Relaxed structures: Zn2GeSiN4

Biaxial strain was applied to Zn2GeSiN4 in the (001) plane. Positive strain is tensile. Indices refer to the conventional cell of the ordered crystal (P21). The atoms and the rest of the lattice relaxed, so that the only stress is the imposed one.

Zn2GeSiN4 (P21), relaxed in PBEsol (VASP):
{"group": "P2_1", "cell": {"a": 5.345, "b": 5.102, "c": 6.329, "beta": 90.26}, "sites": [["Ge", "2a", 0.4239, 0.5075, 0.3706], ["N", "2a", 0.0582, 0.3479, 0.9024], ["N", "2a", 0.0902, 0.4042, 0.3495], ["N", "2a", 0.3875, 0.9026, 0.8611], ["N", "2a", 0.4351, 0.8705, 0.3869], ["Si", "2a", 0.0747, 0.0037, 0.8785], ["Zn", "2a", 0.0789, 0.0054, 0.3719], ["Zn", "2a", 0.4102, 0.5061, 0.8788]]}

Zn2GeSiN4 (P21), -3% biaxial strain in the (001) plane, relaxed in PBEsol (VASP):
{"group": "P2_1", "cell": {"a": 5.184, "b": 4.949, "c": 6.484, "beta": 90.3}, "sites": [["Ge", "2a", 0.4237, 0.5051, 0.3707], ["N", "2a", 0.0537, 0.3521, 0.9032], ["N", "2a", 0.0825, 0.4049, 0.3484], ["N", "2a", 0.3952, 0.9038, 0.8607], ["N", "2a", 0.4395, 0.8747, 0.3878], ["Si", "2a", 0.0757, 0.0031, 0.8786], ["Zn", "2a", 0.0732, 0.0017, 0.3718], ["Zn", "2a", 0.4144, 0.5026, 0.8787]]}

Zn2GeSiN4 (P21), -1.5% biaxial strain in the (001) plane, relaxed in PBEsol (VASP):
{"group": "P2_1", "cell": {"a": 5.265, "b": 5.026, "c": 6.401, "beta": 90.28}, "sites": [["Ge", "2a", 0.4237, 0.5064, 0.3707], ["N", "2a", 0.0563, 0.3499, 0.9028], ["N", "2a", 0.0865, 0.4044, 0.349], ["N", "2a", 0.3912, 0.903, 0.8609], ["N", "2a", 0.437, 0.8725, 0.3873], ["Si", "2a", 0.0752, 0.0034, 0.8785], ["Zn", "2a", 0.0762, 0.0038, 0.3718], ["Zn", "2a", 0.4122, 0.5046, 0.8787]]}

Zn2GeSiN4 (P21), +1.5% biaxial strain in the (001) plane, relaxed in PBEsol (VASP):
{"group": "P2_1", "cell": {"a": 5.425, "b": 5.179, "c": 6.266, "beta": 90.24}, "sites": [["Ge", "2a", 0.4242, 0.5084, 0.3705], ["N", "2a", 0.0595, 0.3462, 0.9019], ["N", "2a", 0.0934, 0.4042, 0.35], ["N", "2a", 0.3842, 0.9025, 0.8614], ["N", "2a", 0.4337, 0.8687, 0.3865], ["Si", "2a", 0.0741, 0.0039, 0.8785], ["Zn", "2a", 0.0815, 0.0066, 0.3722], ["Zn", "2a", 0.4084, 0.5075, 0.8787]]}

Zn2GeSiN4 (P21), +3% biaxial strain in the (001) plane, relaxed in PBEsol (VASP):
{"group": "P2_1", "cell": {"a": 5.505, "b": 5.255, "c": 6.211, "beta": 90.22}, "sites": [["Ge", "2a", 0.4246, 0.5093, 0.3703], ["N", "2a", 0.0603, 0.3445, 0.9015], ["N", "2a", 0.0964, 0.4047, 0.3506], ["N", "2a", 0.3811, 0.9028, 0.8616], ["N", "2a", 0.4328, 0.8671, 0.3861], ["Si", "2a", 0.0734, 0.004, 0.8784], ["Zn", "2a", 0.0838, 0.0073, 0.3724], ["Zn", "2a", 0.4068, 0.5083, 0.8785]]}

Zn2GeSiN4 (P21), +3% biaxial strain in the (001) plane, other dimensions held, relaxed in PBEsol (VASP):
{"group": "P2_1", "cell": {"a": 5.505, "b": 5.255, "c": 6.329, "beta": 90.27}, "sites": [["Ge", "2a", 0.4251, 0.5087, 0.3704], ["N", "2a", 0.0587, 0.3452, 0.9027], ["N", "2a", 0.0951, 0.4056, 0.3492], ["N", "2a", 0.3824, 0.9037, 0.8607], ["N", "2a", 0.4344, 0.8677, 0.3871], ["Si", "2a", 0.0732, 0.0039, 0.8785], ["Zn", "2a", 0.0828, 0.0061, 0.3721], ["Zn", "2a", 0.4083, 0.5071, 0.8784]]}
